Tetragonal In2VCl5Br from first principles

In2VCl5Br was built from Tl2VCl5Br (I4mm) by replacing Tl by In. The last r2SCAN run on this cell left a force of 0.23 eV/Å and a stress of 0.9 GPa, so it isn't at rest in the electronic state that this run found.

How was it computed?
We optimised the atoms and lattice with plane-wave r2SCAN in VASP, keeping the symmetry. For comparison we relaxed it with PBEsol (GPAW).

Computing times, on virtual CPUs of a shared AMD EPYC server
Method | k-points | One run
r2SCAN (VASP) | 6×6×6 | not given
r2SCAN (GPAW) | 6×6×6 | 6.8 min on 8 CPUs
PBEsol (GPAW) | 6×6×6 | 2.5 min on 8 CPUs
HSE06 (VASP) | 3×3×3 | not given
PBEsol+DMFT (w2dynamics) | 6×6×6 | not given
One run is the wall time to compute the 9-atom cell from scratch, at fixed geometry with those k-points, plus any analysis of its bands, orbitals and charges, which differs between methods. DMFT's k-points and times are for primitive cells, which can have fewer atoms, and one run covers its bands and all the iterations of its loop.

r2SCAN tends to overstate a metal's moments. The formation energy's elemental references include the Br2 molecule. The density of states is a broadened average over interpolated bands, and can be 20% or more from the value at the Fermi level itself. The spins were started parallel, and another order may lie lower.

What does the calculation predict?
Property | Method and value
Formation energy (eV/atom) | r2SCAN gives −1.197, PBEsol gives −1.032
Spin moment per atom (μB) | r2SCAN gives 0.11, PBEsol gives 0.11
Volume per atom (Å³) | r2SCAN gives 26.36, PBEsol gives 24.90
Density of states at E_F (states/eV per atom) | r2SCAN gives 0.56, PBEsol gives 0.57

It has no band gap in r2SCAN, and the states at the Fermi level are mainly V d. In GPAW, r2SCAN gives a density of states at E_F of 0.38 states/eV per atom. The machine-learned potential PET-OMat-S disagrees on the volume per atom, giving 29.22 Å³. Dynamical mean-field theory (PBEsol+DMFT in w2dynamics; U = 5.8 eV and J = 0.64 eV on V d; a static U of 3 eV on Br p and 4 eV on Cl p) describes the paramagnet at 600 K. Such results depend on U and J, and some true Mott insulators stay metals. The paramagnet is a metal whose quasiparticles are damped, so its mass enhancement is rough. It has a mass enhancement of 3.6 and unscreened d moments of up to 1.8 μB.

What is known of its stability?
At 0 K, the machine-learned potential PET-OMat-S finds a vibration that is very soft or unstable.

Where are the atoms?
The crystal is tetragonal (I4mm). Its primitive cell in JSON:
{"lattice_angstrom": [[0.0, 5.2276, -4.7639], [0.0, 5.2276, 4.7639], [4.7639, -5.2276, 0.0]], "species": ["Cl", "Cl", "Cl", "Cl", "Cl", "V", "Br", "In", "In"], "fractional": [[0.0351, 0.0351, 0.0], [0.5086, 0.5086, 0.4857], [0.5086, 0.0229, 0.0], [0.0229, 0.0229, 0.5143], [0.0229, 0.5086, 0.0], [0.2594, 0.2594, 0.0], [0.5008, 0.5008, 0.0], [0.4538, 0.9538, 0.5], [0.9538, 0.4538, 0.5]]}